Relaxed structures: GaSe

The amount of Si in GaSe was varied, by putting it in place of one Ga atom (site 1 of 4) in cells of 48 and 16 atoms. In each cell the atoms and the lattice relaxed.

GaSe (P63mc), relaxed in rev-vdW-DF2 (VASP):
{"group": "P6_3mc", "cell": {"a": 3.791, "c": 32.084}, "sites": [["Ga", "2a", 0, 0, 0.0394], ["Ga", "2a", 0, 0, 0.463], ["Ga", "2b", "1/3", "2/3", 0.2124], ["Ga", "2b", "1/3", "2/3", 0.2888], ["Se", "2a", 0, 0, 0.1757], ["Se", "2a", 0, 0, 0.3256], ["Se", "2b", "1/3", "2/3", 0.4263], ["Se", "2b", "1/3", "2/3", 0.5762]]}

Si substituting for Ga (site 1 of 4) in GaSe (P63mc), 4.17% Si, spin-polarized, relaxed in rev-vdW-DF2 (VASP):
{"group": "P31m", "cell": {"a": 6.569, "c": 31.93}, "sites": [["Ga", "1a", 0, 0, 0.7124], ["Ga", "2b", "1/3", "2/3", 0.7104], ["Ga", "2b", "1/3", "2/3", 0.7871], ["Ga", "3c", 0, 0.3331, 0.0366], ["Ga", "3c", 0, 0.3332, 0.9597], ["Ga", "3c", 0, 0.3335, 0.5378], ["Ga", "3c", 0, 0.3336, 0.4609], ["Ga", "3c", 0, 0.6667, 0.2876], ["Ga", "3c", 0, 0.6667, 0.2108], ["Se", "1a", 0, 0, 0.4241], ["Se", "1a", 0, 0, 0.5748], ["Se", "2b", "1/3", "2/3", 0.424], ["Se", "2b", "1/3", "2/3", 0.575], ["Se", "3c", 0, 0.3186, 0.8247], ["Se", "3c", 0, 0.3293, 0.6747], ["Se", "3c", 0, 0.3333, 0.3245], ["Se", "3c", 0, 0.3333, 0.1738], ["Se", "3c", 0, 0.666, 0.9225], ["Se", "3c", 0, 0.6665, 0.0735], ["Si", "1a", 0, 0, 0.7895]]}

Si substituting for Ga (site 1 of 4) in GaSe (P63mc), 4.17% Si, spin-polarized, relaxed in LDA (CP2K):
{"group": "P31m", "cell": {"a": 6.458, "c": 31.382}, "sites": [["Ga", "1a", 0, 0, 0.7126], ["Ga", "2b", "1/3", "2/3", 0.7106], ["Ga", "2b", "1/3", "2/3", 0.7872], ["Ga", "3c", 0, 0.3331, 0.0362], ["Ga", "3c", 0, 0.3332, 0.9594], ["Ga", "3c", 0, 0.3335, 0.538], ["Ga", "3c", 0, 0.3336, 0.4611], ["Ga", "3c", 0, 0.6667, 0.2108], ["Ga", "3c", 0, 0.6667, 0.2876], ["Se", "1a", 0, 0, 0.4241], ["Se", "1a", 0, 0, 0.5752], ["Se", "2b", "1/3", "2/3", 0.424], ["Se", "2b", "1/3", "2/3", 0.5753], ["Se", "3c", 0, 0.3205, 0.825], ["Se", "3c", 0, 0.3295, 0.6748], ["Se", "3c", 0, 0.3333, 0.1737], ["Se", "3c", 0, 0.3333, 0.3246], ["Se", "3c", 0, 0.6661, 0.922], ["Se", "3c", 0, 0.6666, 0.0732], ["Si", "1a", 0, 0, 0.7897]]}

Si substituting for Ga (site 1 of 4) in GaSe (P63mc), 12.5% Si, spin-polarized, relaxed in rev-vdW-DF2 (VASP):
16
Lattice="3.8188 0 0 -1.9094 3.3072 0 0 0 31.6466" pbc="T T T"
Ga 0 0 1.353
Se 1.909 1.102 2.53
Se 0 0 5.658
Si 0 2.205 6.646
Ga 0 2.205 9.072
Se 0 0 10.215
Se 0 2.205 13.399
Ga 0 0 14.571
Ga 0 0 17.026
Se 0 2.205 18.191
Se 0 0 21.372
Ga 1.909 1.102 22.538
Ga 1.909 1.102 24.992
Se 0 0 26.161
Se 1.909 1.102 29.381
Ga 0 0 30.544

Si substituting for Ga (site 1 of 4) in GaSe (P63mc), 12.5% Si, spin-polarized, relaxed in LDA (CP2K):
16
Lattice="3.7486 0 0 -1.8743 3.2464 0 0 0 31.1322" pbc="T T T"
Ga 0 0 1.326
Se 1.874 1.082 2.49
Se 0 0 5.55
Si 0 2.164 6.54
Ga 0 2.164 8.921
Se 0 0 10.053
Se 0 2.164 13.181
Ga 0 0 14.34
Ga 0 0 16.752
Se 0 2.164 17.906
Se 0 0 21.021
Ga 1.874 1.082 22.176
Ga 1.874 1.082 24.586
Se 0 0 25.742
Se 1.874 1.082 28.894
Ga 0 0 30.047
